Relaxed structures: Ta2WVS8

Hydrostatic pressure was applied to Ta2WVS8. The atoms and the lattice relaxed at each pressure.

Ta2WVS8 (Imm2), relaxed in rev-vdW-DF2 (VASP):
{"group": "Imm2", "cell": {"a": 3.247, "b": 24.308, "c": 5.63}, "sites": [["S", "4d", 0, 0.0611, 0.3275], ["S", "4d", 0, 0.1844, 0.6665], ["S", "4d", 0, 0.3154, 0.667], ["S", "4d", 0, 0.4381, 0.3385], ["Ta", "4d", 0, 0.2501, 0.3335], ["V", "2b", 0, 0.5, 0.6703], ["W", "2a", 0, 0, 0.6637]]}

Ta2WVS8 (Imm2), relaxed in LDA (SIESTA):
{"group": "Imm2", "cell": {"a": 3.195, "b": 23.382, "c": 5.535}, "sites": [["S", "4d", 0, 0.0634, 0.3265], ["S", "4d", 0, 0.1824, 0.6672], ["S", "4d", 0, 0.3174, 0.6679], ["S", "4d", 0, 0.4358, 0.338], ["Ta", "4d", 0, 0.2501, 0.3342], ["V", "2b", 0, 0.5, 0.6685], ["W", "2a", 0, 0, 0.6636]]}

Ta2WVS8 (Imm2), at 0.5 GPa, relaxed in r2SCAN+D3(BJ) (VASP):
{"group": "Imm2", "cell": {"a": 3.245, "b": 24.166, "c": 5.626}, "sites": [["S", "4d", 0, 0.061, 0.3272], ["S", "4d", 0, 0.1848, 0.6669], ["S", "4d", 0, 0.3151, 0.6674], ["S", "4d", 0, 0.4385, 0.3378], ["Ta", "4d", 0, 0.2501, 0.334], ["V", "2b", 0, 0.5, 0.6712], ["W", "2a", 0, 0, 0.6623]]}

Ta2WVS8 (Imm2), at 0.5 GPa, relaxed in rev-vdW-DF2 (VASP):
{"group": "Imm2", "cell": {"a": 3.242, "b": 24.126, "c": 5.621}, "sites": [["S", "4d", 0, 0.0616, 0.3269], ["S", "4d", 0, 0.1839, 0.6669], ["S", "4d", 0, 0.316, 0.6675], ["S", "4d", 0, 0.4377, 0.3381], ["Ta", "4d", 0, 0.2501, 0.334], ["V", "2b", 0, 0.5, 0.6698], ["W", "2a", 0, 0, 0.6632]]}

Ta2WVS8 (Imm2), at 0.5 GPa, relaxed in LDA (SIESTA):
{"group": "Imm2", "cell": {"a": 3.191, "b": 23.248, "c": 5.527}, "sites": [["S", "4d", 0, 0.0637, 0.3265], ["S", "4d", 0, 0.182, 0.6672], ["S", "4d", 0, 0.3178, 0.668], ["S", "4d", 0, 0.4354, 0.3381], ["Ta", "4d", 0, 0.2501, 0.3342], ["V", "2b", 0, 0.5, 0.6684], ["W", "2a", 0, 0, 0.6636]]}

Ta2WVS8 (Imm2), at 1 GPa, relaxed in r2SCAN+D3(BJ) (VASP):
{"group": "Imm2", "cell": {"a": 3.24, "b": 24.007, "c": 5.617}, "sites": [["S", "4d", 0, 0.0614, 0.327], ["S", "4d", 0, 0.1843, 0.667], ["S", "4d", 0, 0.3155, 0.6675], ["S", "4d", 0, 0.4381, 0.3378], ["Ta", "4d", 0, 0.2501, 0.3341], ["V", "2b", 0, 0.5, 0.6711], ["W", "2a", 0, 0, 0.6622]]}

Ta2WVS8 (Imm2), at 1 GPa, relaxed in rev-vdW-DF2 (VASP):
{"group": "Imm2", "cell": {"a": 3.237, "b": 23.965, "c": 5.612}, "sites": [["S", "4d", 0, 0.062, 0.3266], ["S", "4d", 0, 0.1834, 0.6671], ["S", "4d", 0, 0.3164, 0.6677], ["S", "4d", 0, 0.4372, 0.338], ["Ta", "4d", 0, 0.2501, 0.3342], ["V", "2b", 0, 0.5, 0.6695], ["W", "2a", 0, 0, 0.663]]}

Ta2WVS8 (Imm2), at 1 GPa, relaxed in LDA (SIESTA):
{"group": "Imm2", "cell": {"a": 3.186, "b": 23.135, "c": 5.519}, "sites": [["S", "4d", 0, 0.064, 0.6734], ["S", "4d", 0, 0.1816, 0.3331], ["S", "4d", 0, 0.3182, 0.3322], ["S", "4d", 0, 0.4351, 0.6616], ["Ta", "4d", 0, 0.2501, 0.666], ["V", "2b", 0, 0.5, 0.3314], ["W", "2a", 0, 0, 0.3361]]}

Ta2WVS8 (Imm2), at 1.5 GPa, relaxed in r2SCAN+D3(BJ) (VASP):
{"group": "Imm2", "cell": {"a": 3.235, "b": 23.867, "c": 5.609}, "sites": [["S", "4d", 0, 0.0618, 0.3268], ["S", "4d", 0, 0.1839, 0.667], ["S", "4d", 0, 0.3159, 0.6675], ["S", "4d", 0, 0.4377, 0.3378], ["Ta", "4d", 0, 0.2501, 0.3342], ["V", "2b", 0, 0.5, 0.671], ["W", "2a", 0, 0, 0.6621]]}

Ta2WVS8 (Imm2), at 1.5 GPa, relaxed in rev-vdW-DF2 (VASP):
{"group": "Imm2", "cell": {"a": 3.232, "b": 23.821, "c": 5.603}, "sites": [["S", "4d", 0, 0.0624, 0.3265], ["S", "4d", 0, 0.183, 0.6671], ["S", "4d", 0, 0.3168, 0.6678], ["S", "4d", 0, 0.4368, 0.3381], ["Ta", "4d", 0, 0.2501, 0.3343], ["V", "2b", 0, 0.5, 0.6694], ["W", "2a", 0, 0, 0.663]]}

Ta2WVS8 (Imm2), at 1.5 GPa, relaxed in LDA (SIESTA):
{"group": "Imm2", "cell": {"a": 3.182, "b": 23.034, "c": 5.512}, "sites": [["S", "4d", 0, 0.0643, 0.6733], ["S", "4d", 0, 0.1813, 0.3332], ["S", "4d", 0, 0.3185, 0.3323], ["S", "4d", 0, 0.4348, 0.6614], ["Ta", "4d", 0, 0.2501, 0.6661], ["V", "2b", 0, 0.5, 0.3313], ["W", "2a", 0, 0, 0.336]]}
